Relaxed structures from a DFT study of S on O's site in Nb2O5 (C2/c)

They can include metastable forms and reference structures, such as a clean host or a free molecule. Learned potentials proposed many of the starting structures, and made any amorphous part.

A periodic cell (Nb20O49S, charge +5, net moment 1 μB), relaxed in DD-RSH-CAM:
70
Lattice="6.3972 -7.3394 0.0298 -7.8231 -2.4465 5.3619 -4.9713 -7.3394 -5.4214" pbc="T T T"
Nb -0.667 -13.52 -4.066
O -5.297 -6.761 -4.061
Nb -3.507 -10.968 -4.03
Nb -3.561 -5.975 -4.022
O -1.727 -14.99 -3.391
O -1.715 -10.071 -3.411
O -4.235 -9.539 -2.86
O 2.158 -11.922 -2.759
O -7.09 -9.937 -2.705
O -0.746 -7.532 -2.653
O -0.743 -12.461 -2.642
O -3.233 -11.913 -2.089
O 3.137 -9.324 -2.104
O -3.224 -7.002 -2.088
Nb -4.231 -13.427 -1.447
O -6.072 -12.824 -1.417
Nb -1.399 -11.022 -1.411
Nb 2.263 -10.789 -1.369
Nb -7.772 -8.475 -1.415
Nb -4.15 -8.499 -1.419
Nb -1.468 -6.05 -1.416
O 0.417 -10.472 -1.256
O -5.982 -7.872 -1.322
O 0.327 -5.46 -1.307
Nb 2.014 -6.213 -0.962
O -2.491 -14.349 -0.751
O -8.877 -11.939 -0.782
O -2.481 -9.506 -0.718
O 3.972 -7.02 -0.661
O -2.573 -4.567 -0.679
O -4.95 -14.87 -0.14
O 1.439 -7.733 -0.117
O 1.468 -2.693 -0.138
O -7.873 -14.45 0.017
O -7.861 -9.55 0.013
O -1.417 -7.106 0.015
O -1.434 -2.128 -0.015
O -1.444 -12.019 0.06
O -5.07 -9.663 0.182
O -3.817 -7.614 0.534
O -3.978 -12.475 0.563
O -10.349 -10.068 0.566
O -3.953 -2.788 0.61
O 2.434 -5.23 0.654
Nb -2.046 -8.552 1.222
O -6.933 -7 1.223
Nb -8.604 -6.097 1.231
Nb -1.983 -3.458 1.183
O -6.712 -11.669 1.324
Nb -4.939 -11.082 1.344
Nb -8.487 -11.016 1.291
O -0.309 -9.271 1.348
O -0.314 -4.302 1.302
S -4.742 -5.109 1.432
Nb 1.452 -8.678 1.514
Nb -5.372 -7.923 1.517
O -3.167 -10.019 2.016
O -9.608 -7.601 1.983
O -3.317 -5.036 1.963
O -5.65 -4.504 2.419
O 0.724 -7.1 2.52
O -5.766 -9.453 2.575
O -2.192 -7.52 2.672
O -8.608 -5.072 2.679
O -4.773 -7.252 3.192
O -4.634 -2.134 3.317
Nb -2.758 -10.811 3.888
O -0.982 -10.312 4.002
Nb -2.833 -6.144 3.987
Nb -5.586 -3.548 4.303

A periodic cell (Nb20O49S, charge +4), relaxed in DD-RSH-CAM:
70
Lattice="6.3972 -7.3394 0.0298 -7.8231 -2.4465 5.3619 -4.9713 -7.3394 -5.4214" pbc="T T T"
Nb -0.663 -13.511 -4.061
O -5.295 -6.767 -4.063
Nb -3.534 -6.036 -4.057
Nb -3.487 -10.983 -4.041
O -1.728 -14.984 -3.394
O -1.707 -10.093 -3.418
O -4.22 -9.522 -2.928
O 2.173 -11.947 -2.749
O -7.079 -9.94 -2.674
O -0.739 -12.474 -2.628
O -0.766 -7.545 -2.643
O -3.237 -11.903 -2.088
O 3.13 -9.347 -2.073
O -3.225 -7.011 -2.071
Nb -4.246 -13.412 -1.448
O -6.087 -12.836 -1.439
Nb -1.393 -11.008 -1.398
Nb 2.27 -10.833 -1.361
Nb -7.786 -8.464 -1.385
Nb -4.188 -8.539 -1.446
Nb -1.49 -6.076 -1.406
O -5.978 -7.884 -1.342
O 0.33 -5.498 -1.33
O 0.416 -10.482 -1.237
Nb 2.007 -6.259 -0.959
O -2.503 -14.337 -0.755
O -8.848 -11.913 -0.765
O -2.424 -9.474 -0.734
O 3.959 -7.028 -0.668
O -2.545 -4.565 -0.674
O 1.493 -2.707 -0.151
O -4.958 -14.887 -0.147
O -4.957 -9.987 -0.137
O 1.402 -7.742 -0.116
O -7.872 -14.442 0.043
O -7.846 -9.523 0.036
O -1.419 -2.14 0.004
O -1.476 -11.995 0.075
O -1.469 -7.094 0.051
O -10.345 -10.079 0.54
O -3.912 -7.751 0.523
O -3.996 -12.528 0.598
O -3.9 -2.716 0.638
O 2.428 -5.267 0.661
Nb -2.056 -8.597 1.233
O -6.965 -6.944 1.169
Nb -8.677 -6.08 1.236
Nb -1.984 -3.485 1.233
Nb -8.51 -11.01 1.28
Nb -4.936 -11.025 1.289
O -0.299 -4.306 1.306
O -6.728 -11.605 1.358
O -0.31 -9.254 1.388
S -4.727 -5.112 1.358
Nb 1.481 -8.691 1.54
Nb -5.337 -7.573 1.67
O -3.276 -5.018 1.935
O -3.153 -10.075 1.98
O -9.613 -7.62 1.977
O -5.595 -4.427 2.425
O -5.636 -9.292 2.496
O 0.727 -7.078 2.521
O -2.281 -7.542 2.663
O -8.611 -5.103 2.713
O -4.796 -7.069 3.394
O -4.616 -2.091 3.351
Nb -2.797 -10.862 3.912
O -1.006 -10.333 4.008
Nb -2.867 -6.129 4.007
Nb -5.619 -3.594 4.205

A periodic cell (Nb20O49S, charge +3, net moment 1 μB), relaxed in DD-RSH-CAM:
70
Lattice="6.3972 -7.3394 0.0298 -7.8231 -2.4465 5.3619 -4.9713 -7.3394 -5.4214" pbc="T T T"
Nb -0.739 -13.48 -4.092
Nb -3.651 -11.111 -4.076
O -5.323 -6.762 -4.112
Nb -3.557 -6.164 -4.073
O -1.742 -15.021 -3.385
O -1.676 -10.065 -3.425
O 2.186 -11.92 -2.85
O -4.192 -9.57 -2.836
O -7.196 -10.069 -2.682
O -0.728 -12.467 -2.644
O -0.768 -7.55 -2.613
O -3.166 -11.878 -2.054
O 3.207 -9.377 -2.092
O -3.261 -7.011 -2.061
Nb -1.438 -10.749 -1.71
Nb 2.208 -10.824 -1.475
O 0.341 -10.233 -1.502
Nb -7.824 -8.506 -1.476
O -6.035 -7.913 -1.458
Nb -4.249 -8.538 -1.4
Nb -1.487 -6.1 -1.356
Nb -4.154 -13.42 -1.343
O -5.958 -12.779 -1.318
O 0.306 -5.524 -1.273
Nb 2.066 -6.267 -1.192
O -2.359 -14.307 -0.688
O -8.793 -11.889 -0.693
O -2.4 -9.483 -0.689
O -2.666 -4.624 -0.7
O 3.948 -7.04 -0.632
O -4.901 -9.997 -0.17
S -5.704 -5.137 -0.19
O -4.847 -14.885 -0.097
O 1.438 -7.705 -0.09
O 1.474 -2.726 -0.066
O -0.785 -12.091 -0.024
O -7.822 -9.471 0.045
O -1.536 -2.262 0.037
O -7.826 -14.412 0.095
O -1.52 -7.098 0.106
O -3.748 -12.458 0.619
O -10.317 -10.087 0.627
O -4.041 -2.841 0.629
O -4.008 -7.66 0.665
O 2.413 -5.26 0.719
Nb -8.454 -10.89 1.221
O -6.676 -11.566 1.309
Nb -4.879 -10.958 1.309
Nb -8.598 -6.212 1.347
O -0.444 -4.357 1.291
Nb -2.275 -3.756 1.303
O -0.353 -9.22 1.415
Nb -2.121 -8.563 1.354
Nb 1.437 -8.659 1.46
O -6.766 -6.893 1.477
Nb -4.979 -6.508 1.793
O -3.129 -10.064 2.001
O -9.553 -7.637 2.032
O -3.247 -5.275 2.027
O -5.608 -9.468 2.565
O 0.784 -7.077 2.619
O -5.659 -4.721 2.647
O -8.546 -5.113 2.724
O -2.206 -7.547 2.805
O -4.653 -2.136 3.346
O -4.694 -7.062 3.553
Nb -2.812 -10.966 4.042
Nb -2.753 -6.043 4.092
Nb -5.643 -3.688 4.079
O -7.429 -3.033 4.069

A periodic cell (Nb20O49S, charge +2), relaxed in DD-RSH-CAM:
70
Lattice="6.3972 -7.3394 0.0298 -7.8231 -2.4465 5.3619 -4.9713 -7.3394 -5.4214" pbc="T T T"
Nb -0.754 -13.496 -4.103
Nb -3.622 -11.095 -4.063
O -5.329 -6.759 -4.109
Nb -3.564 -6.155 -4.069
O -1.749 -15.018 -3.392
O -1.691 -10.091 -3.394
O 2.201 -11.902 -2.88
O -4.196 -9.569 -2.826
O -0.754 -12.457 -2.683
O -7.211 -10.086 -2.672
O -0.783 -7.561 -2.606
O 3.185 -9.384 -2.07
O -3.277 -7.008 -2.058
O -3.189 -11.891 -2.044
Nb -1.434 -10.815 -1.605
Nb 2.178 -10.861 -1.456
O 0.337 -10.228 -1.496
O -6.06 -7.997 -1.475
Nb -7.864 -8.544 -1.449
Nb -4.267 -8.542 -1.39
Nb -1.491 -6.1 -1.369
Nb -4.182 -13.424 -1.35
O -5.987 -12.791 -1.331
O 0.299 -5.51 -1.292
Nb 2.074 -6.207 -1.236
O -2.386 -14.321 -0.685
O -8.814 -11.895 -0.692
O -2.42 -9.497 -0.683
O 3.936 -7.032 -0.652
O -2.659 -4.629 -0.702
S -5.698 -5.247 -0.313
O -4.866 -14.899 -0.111
O -0.831 -12.066 -0.068
O -4.912 -10.008 -0.15
O 1.435 -7.657 -0.096
O 1.468 -2.713 -0.059
O -1.518 -2.253 0.037
O -7.844 -14.42 0.067
O -7.857 -9.502 0.055
O -1.518 -7.097 0.092
O -3.777 -12.461 0.614
O -10.335 -10.093 0.643
O -4.005 -2.791 0.628
O -3.99 -7.664 0.657
O 2.412 -5.248 0.699
O -6.705 -11.584 1.31
Nb -8.501 -10.959 1.259
Nb -4.906 -10.977 1.323
Nb -2.132 -8.568 1.348
Nb -8.591 -6.195 1.322
O -0.427 -4.338 1.3
Nb -2.259 -3.739 1.293
O -0.358 -9.206 1.392
Nb 1.439 -8.635 1.42
O -6.783 -6.865 1.491
Nb -4.98 -6.422 1.684
O -3.146 -10.065 1.998
O -9.545 -7.632 2.013
O -3.242 -5.258 2.004
O -5.632 -9.486 2.562
O 0.773 -7.073 2.61
O -8.565 -5.099 2.71
O -5.669 -4.699 2.659
O -2.202 -7.55 2.794
O -4.668 -2.128 3.344
O -4.704 -7.041 3.486
Nb -2.837 -10.97 4.026
Nb -2.793 -6.048 4.07
Nb -5.665 -3.669 4.078
O -7.454 -3.021 4.056

A periodic cell (Nb20O49S, charge +1, net moment 1 μB), relaxed in DD-RSH-CAM:
70
Lattice="6.3972 -7.3394 0.0298 -7.8231 -2.4465 5.3619 -4.9713 -7.3394 -5.4214" pbc="T T T"
Nb -0.726 -13.491 -4.066
Nb -3.55 -11.06 -4.054
O -5.309 -6.722 -4.056
Nb -3.511 -6.127 -4.073
O -1.734 -15.017 -3.401
O -1.725 -10.098 -3.396
O 2.246 -11.838 -2.911
O -4.197 -9.532 -2.841
O -7.207 -10.088 -2.679
O -0.783 -12.462 -2.632
O -0.783 -7.57 -2.596
O -3.228 -11.892 -2.041
O 3.215 -9.334 -2.044
O -3.265 -6.988 -2.043
Nb 2.19 -10.828 -1.463
Nb -4.181 -13.438 -1.366
Nb -1.443 -10.949 -1.4
O 0.354 -10.309 -1.417
Nb -7.851 -8.569 -1.419
Nb -4.229 -8.541 -1.388
O -6.055 -8.027 -1.439
Nb -1.467 -6.077 -1.384
O -5.987 -12.802 -1.344
O 0.34 -5.501 -1.298
Nb 2.106 -6.193 -1.223
O -2.419 -14.354 -0.699
O -8.81 -11.911 -0.707
O -2.439 -9.45 -0.702
O -2.52 -4.557 -0.743
O 3.966 -7.008 -0.634
S -5.269 -5.458 -0.5
O -4.893 -14.938 -0.154
O -4.91 -10.025 -0.158
O 1.465 -7.661 -0.104
O 1.487 -2.72 -0.095
O -7.833 -14.412 0.092
O -1.41 -11.985 0.066
O -7.87 -9.541 0.058
O -1.518 -7.065 0.092
O -1.487 -2.204 0.069
O -10.337 -10.105 0.634
O -3.984 -2.804 0.617
O -3.918 -12.522 0.66
O -3.987 -7.7 0.723
O 2.432 -5.239 0.709
Nb -8.548 -11.031 1.308
Nb -4.919 -10.983 1.32
Nb -2.125 -8.571 1.335
Nb -8.577 -6.112 1.294
O -0.382 -4.303 1.323
Nb -2.216 -3.755 1.294
O -6.721 -11.59 1.35
O -0.338 -9.202 1.359
Nb 1.464 -8.643 1.409
O -6.767 -6.817 1.451
Nb -4.98 -6.403 1.678
O -3.132 -10.067 1.985
O -9.54 -7.64 1.971
O -3.199 -5.269 2.008
O -5.62 -9.464 2.57
O 0.774 -7.084 2.589
O -5.639 -4.689 2.605
O -8.576 -5.113 2.749
O -2.18 -7.571 2.802
O -4.665 -2.142 3.335
O -4.668 -7.04 3.482
Nb -2.827 -10.953 4.041
O -7.425 -3.026 4.035
Nb -2.786 -6.068 4.069
Nb -5.643 -3.672 4.061

A periodic cell (Nb20O49S), relaxed in DD-RSH-CAM:
70
Lattice="6.3972 -7.3394 0.0298 -7.8231 -2.4465 5.3619 -4.9713 -7.3394 -5.4214" pbc="T T T"
Nb -0.726 -13.485 -4.058
Nb -3.502 -6.125 -4.061
Nb -3.546 -11.046 -4.031
O -5.309 -6.715 -4.04
O -1.726 -15.006 -3.395
O -1.726 -10.096 -3.384
O 2.234 -11.839 -2.909
O -4.19 -9.523 -2.799
O -7.203 -10.072 -2.68
O -0.778 -12.464 -2.615
O -0.755 -7.564 -2.603
O -3.235 -11.896 -2.034
O 3.217 -9.34 -2.029
O -3.235 -6.992 -2.046
Nb 2.172 -10.821 -1.467
Nb -4.202 -13.434 -1.356
O -6.008 -12.826 -1.36
Nb -1.443 -10.954 -1.383
O 0.344 -10.277 -1.429
Nb -7.851 -8.562 -1.418
Nb -4.225 -8.506 -1.353
O -6.056 -8.007 -1.419
Nb -1.459 -6.061 -1.375
Nb 2.142 -6.136 -1.263
O 0.355 -5.497 -1.299
O -2.427 -14.358 -0.697
O -8.81 -11.912 -0.702
O -2.429 -9.451 -0.712
O -2.458 -4.525 -0.748
O 3.978 -7.002 -0.634
S -5.217 -5.402 -0.423
O -4.898 -14.954 -0.157
O -4.911 -10.045 -0.164
O 1.488 -7.626 -0.097
O 1.481 -2.702 -0.068
O -7.838 -14.41 0.096
O -1.493 -11.969 0.09
O -7.87 -9.545 0.053
O -1.513 -7.056 0.095
O -1.47 -2.183 0.085
O -10.333 -10.106 0.643
O -3.972 -2.791 0.609
O -3.96 -12.544 0.666
O -3.947 -7.796 0.74
O 2.441 -5.22 0.72
O -6.722 -11.6 1.348
Nb -8.542 -11.033 1.316
Nb -4.915 -10.996 1.317
O -0.33 -9.2 1.331
Nb -2.144 -8.578 1.336
Nb -8.556 -6.124 1.301
O -0.377 -4.293 1.338
Nb -2.209 -3.746 1.293
Nb 1.457 -8.622 1.386
O -6.813 -6.854 1.461
Nb -4.991 -6.34 1.529
O -3.122 -10.099 1.99
O -9.558 -7.651 1.974
O -3.177 -5.257 2.005
O -5.613 -9.484 2.574
O 0.775 -7.085 2.596
O -5.635 -4.716 2.647
O -2.157 -7.591 2.808
O -8.575 -5.124 2.764
O -4.662 -2.14 3.334
O -4.635 -7.048 3.461
Nb -2.824 -10.954 4.04
O -7.423 -3.02 4.031
Nb -2.827 -6.085 4.054
Nb -5.638 -3.665 4.065

A periodic cell (Nb20O49S, charge +5, atomic moments summing to 0.7 μB), relaxed in r2SCAN:
70
Lattice="6.3972 -7.3394 0.0298 -7.8231 -2.4465 5.3619 -4.9713 -7.3394 -5.4214" pbc="T T T"
Nb -3.545 -10.98 -4.057
O -5.274 -6.923 -4.058
Nb -3.573 -5.978 -4.055
Nb -0.634 -13.546 -4.039
O -1.731 -15.036 -3.401
O -1.738 -10.109 -3.432
O -4.32 -9.513 -2.965
O 2.084 -11.926 -2.813
O -7.058 -9.981 -2.588
O -0.691 -7.563 -2.554
O -0.681 -12.497 -2.541
O -3.236 -11.867 -2.079
O 3.161 -9.306 -2.09
O -3.196 -6.959 -2.098
Nb -4.267 -13.41 -1.489
Nb -4.167 -8.463 -1.468
O -6.09 -12.685 -1.409
Nb -1.394 -10.997 -1.407
Nb 2.253 -10.781 -1.369
Nb -7.766 -8.456 -1.396
Nb -1.425 -6.023 -1.406
O 0.408 -10.331 -1.262
O -5.979 -7.729 -1.309
O 0.363 -5.304 -1.343
Nb 2.013 -6.192 -0.964
O -2.514 -14.31 -0.777
O -8.877 -11.922 -0.776
O -2.489 -9.455 -0.748
O 3.968 -6.976 -0.654
O -2.583 -4.57 -0.673
O -5.007 -14.897 -0.252
O 1.398 -2.753 -0.26
O 1.4 -7.791 -0.205
O -7.823 -14.435 0.117
O -1.392 -11.962 0.147
O -5.091 -9.66 0.092
O -7.835 -9.527 0.099
O -1.312 -7.074 0.094
O -1.397 -2.111 0.075
O -3.765 -7.564 0.5
O -3.972 -12.513 0.561
O -10.354 -10.103 0.611
O -3.944 -2.845 0.636
O 2.449 -5.266 0.712
Nb -2.019 -8.558 1.223
O -6.943 -7.024 1.179
Nb -8.603 -6.067 1.246
Nb -1.98 -3.499 1.235
O -6.718 -11.791 1.327
Nb -4.958 -11.081 1.316
Nb -8.484 -11.03 1.308
O -0.318 -9.43 1.328
O -0.334 -4.467 1.314
S -4.776 -5.14 1.381
Nb 1.427 -8.693 1.491
Nb -5.348 -7.915 1.485
O -3.197 -10.021 1.997
O -9.605 -7.632 1.961
O -3.34 -5.095 1.958
O 0.655 -7.069 2.405
O -5.699 -4.51 2.358
O -5.8 -9.478 2.545
O -2.134 -7.55 2.755
O -8.567 -5.09 2.786
O -4.732 -7.228 3.201
O -4.633 -2.115 3.334
Nb -2.745 -10.799 3.912
O -0.981 -10.168 3.988
Nb -2.834 -6.146 4.007
Nb -5.609 -3.556 4.289
